Relaxed structures: Mg3Ir2PdIn3

Films of Mg3Ir2PdIn3 with (10-10) faces were cut to different thicknesses. Each has the bulk's composition, and bare surfaces. Indices refer to the conventional cell of the ordered crystal (P-62m). The in-plane lattice was held at the bulk's, and all atoms relaxed.

Mg3Ir2PdIn3 (P-62m), relaxed in r2SCAN:
{"group": "P-62m", "cell": {"a": 7.687, "c": 3.158}, "sites": [["In", "3g", 0, 0.2911, 0.5], ["Ir", "2d", "1/3", "2/3", 0.5], ["Mg", "3f", 0, 0.6145, 0], ["Pd", "1a", 0, 0, 0]]}

Mg3Ir2PdIn3 (P-62m), relaxed in PBEsol:
{"group": "P-62m", "cell": {"a": 7.674, "c": 3.123}, "sites": [["In", "3g", 0, 0.2916, 0.5], ["Ir", "2d", "1/3", "2/3", 0.5], ["Mg", "3f", 0, 0.6157, 0], ["Pd", "1a", 0, 0, 0]]}

Mg3Ir2PdIn3 (P-62m), relaxed in r2SCAN+SOC:
{"group": "P-62m", "cell": {"a": 7.69, "c": 3.156}, "sites": [["In", "3g", 0, 0.2912, 0.5], ["Ir", "2d", "1/3", "2/3", 0.5], ["Mg", "3f", 0, 0.6148, 0], ["Pd", "1a", 0, 0, 0]]}

The (10-10) surface of Mg3Ir2PdIn3 (P-62m), 6.6 Å film, relaxed in r2SCAN:
9
Lattice="3.1585 0 0 0 7.687 0 0 0 18.1081" pbc="T T F"
Mg 0 5.61 6.431
In 1.579 2.657 6.874
Ir 1.579 7.661 7.01
Mg 0 0.805 9.054
Pd 0 3.685 9.054
In 1.579 5.931 9.054
Ir 1.579 7.661 11.098
In 1.579 2.657 11.234
Mg 0 5.61 11.677

The (10-10) surface of Mg3Ir2PdIn3 (P-62m), 6.6 Å film, relaxed in PBEsol:
9
Lattice="3.1229 0 0 0 7.6736 0 0 0 18.1081" pbc="T T F"
Mg 0 5.576 6.438
In 1.561 2.648 6.894
Ir 1.561 7.649 7.005
Mg 0 0.829 9.054
Pd 0 3.693 9.054
In 1.561 5.938 9.054
Ir 1.561 7.649 11.103
In 1.561 2.648 11.214
Mg 0 5.576 11.67

The (10-10) surface of Mg3Ir2PdIn3 (P-62m), 6.6 Å film, relaxed in r2SCAN+SOC:
9
Lattice="3.1558 0 0 0 7.6895 0 0 0 18.1081" pbc="T T F"
Mg 0 5.599 6.434
In 1.578 2.658 6.878
Ir 1.578 7.663 7.005
Mg 0 0.817 9.054
Pd 0 3.694 9.054
In 1.578 5.94 9.054
Ir 1.578 7.663 11.103
In 1.578 2.658 11.23
Mg 0 5.599 11.674

The (10-10) surface of Mg3Ir2PdIn3 (P-62m), 13.3 Å film, relaxed in r2SCAN:
18
Lattice="3.1585 0 0 0 7.687 0 0 0 24.7536" pbc="T T F"
Mg 0 5.614 6.534
In 1.579 2.586 6.756
Ir 1.579 7.652 7.084
Pd 0 3.751 8.816
Mg 0 0.828 9.126
In 1.579 5.989 9.18
In 1.579 2.783 10.875
Ir 1.579 0.011 11.329
Mg 0 5.378 11.714
Mg 0 1.534 13.04
Ir 1.579 3.855 13.425
In 1.579 6.627 13.878
In 1.579 2.146 15.574
Mg 0 4.671 15.628
Pd 0 7.595 15.938
Ir 1.579 3.808 17.669
In 1.579 6.429 17.997
Mg 0 1.77 18.219

The (10-10) surface of Mg3Ir2PdIn3 (P-62m), 13.3 Å film, relaxed in PBEsol:
18
Lattice="3.1229 0 0 0 7.6736 0 0 0 24.7536" pbc="T T F"
Mg 0 5.574 6.536
In 1.561 2.573 6.78
Ir 1.561 7.631 7.084
Pd 0 3.752 8.825
Mg 0 0.845 9.126
In 1.561 5.989 9.182
In 1.561 2.782 10.885
Ir 1.561 0.017 11.329
Mg 0 5.368 11.703
Mg 0 1.532 13.05
Ir 1.561 3.854 13.425
In 1.561 6.619 13.869
In 1.561 2.152 15.572
Mg 0 4.682 15.628
Pd 0 7.589 15.929
Ir 1.561 3.794 17.67
In 1.561 6.41 17.973
Mg 0 1.737 18.217

The (10-10) surface of Mg3Ir2PdIn3 (P-62m), 13.3 Å film, relaxed in r2SCAN+SOC:
18
Lattice="3.1558 0 0 0 7.6895 0 0 0 24.7536" pbc="T T F"
Mg 0 5.604 6.53
In 1.578 2.588 6.768
Ir 1.578 7.653 7.075
Pd 0 3.757 8.823
Mg 0 0.834 9.122
In 1.578 5.995 9.176
In 1.578 2.783 10.879
Ir 1.578 0.012 11.326
Mg 0 5.377 11.708
Mg 0 1.532 13.045
Ir 1.578 3.857 13.428
In 1.578 6.628 13.875
In 1.578 2.151 15.578
Mg 0 4.679 15.631
Pd 0 7.602 15.931
Ir 1.578 3.808 17.679
In 1.578 6.433 17.986
Mg 0 1.759 18.224

The (10-10) surface of Mg3Ir2PdIn3 (P-62m), 19.9 Å film, relaxed in r2SCAN:
27
Lattice="3.1585 0 0 0 7.687 0 0 0 31.3992" pbc="T T F"
Mg 0 5.623 6.525
In 1.579 2.609 6.779
Ir 1.579 7.667 7.077
Pd 0 3.746 8.861
Mg 0 0.835 9.117
In 1.579 5.988 9.157
In 1.579 2.753 10.918
Ir 1.579 0.002 11.307
Mg 0 5.324 11.661
Mg 0 1.514 13.113
Ir 1.579 3.845 13.456
In 1.579 6.565 13.794
Pd 0 0.023 15.7
In 1.579 2.255 15.7
Mg 0 4.709 15.7
In 1.579 6.565 17.605
Ir 1.579 3.845 17.943
Mg 0 1.514 18.286
Mg 0 5.324 19.738
Ir 1.579 0.002 20.093
In 1.579 2.753 20.481
In 1.579 5.988 22.242
Mg 0 0.835 22.282
Pd 0 3.746 22.539
Ir 1.579 7.667 24.322
In 1.579 2.609 24.62
Mg 0 5.623 24.874

The (10-10) surface of Mg3Ir2PdIn3 (P-62m), 19.9 Å film, relaxed in PBEsol:
27
Lattice="3.1229 0 0 0 7.6736 0 0 0 31.3992" pbc="T T F"
Mg 0 5.582 6.533
In 1.561 2.597 6.81
Ir 1.561 7.646 7.082
Pd 0 3.745 8.878
Mg 0 0.85 9.123
In 1.561 5.987 9.163
In 1.561 2.749 10.933
Ir 1.561 0.004 11.312
Mg 0 5.314 11.658
Mg 0 1.508 13.127
Ir 1.561 3.841 13.462
In 1.561 6.556 13.792
Pd 0 0.026 15.7
In 1.561 2.258 15.7
Mg 0 4.715 15.7
In 1.561 6.556 17.607
Ir 1.561 3.841 17.938
Mg 0 1.508 18.272
Mg 0 5.314 19.741
Ir 1.561 0.004 20.088
In 1.561 2.749 20.466
In 1.561 5.987 22.237
Mg 0 0.85 22.277
Pd 0 3.745 22.521
Ir 1.561 7.646 24.317
In 1.561 2.597 24.59
Mg 0 5.582 24.866

The (10-10) surface of Mg3Ir2PdIn3 (P-62m), 19.9 Å film, relaxed in r2SCAN+SOC:
27
Lattice="3.1558 0 0 0 7.6895 0 0 0 31.3992" pbc="T T F"
Mg 0 5.616 6.519
In 1.578 2.613 6.784
Ir 1.578 7.671 7.069
Pd 0 3.751 8.865
Mg 0 0.842 9.114
In 1.578 5.994 9.151
In 1.578 2.752 10.92
Ir 1.578 0.001 11.304
Mg 0 5.323 11.656
Mg 0 1.512 13.115
Ir 1.578 3.844 13.457
In 1.578 6.566 13.792
Pd 0 0.024 15.7
In 1.578 2.257 15.7
Mg 0 4.715 15.7
In 1.578 6.566 17.607
Ir 1.578 3.844 17.942
Mg 0 1.512 18.284
Mg 0 5.323 19.743
Ir 1.578 0.001 20.095
In 1.578 2.752 20.479
In 1.578 5.994 22.248
Mg 0 0.842 22.285
Pd 0 3.751 22.534
Ir 1.578 7.671 24.33
In 1.578 2.613 24.615
Mg 0 5.616 24.88
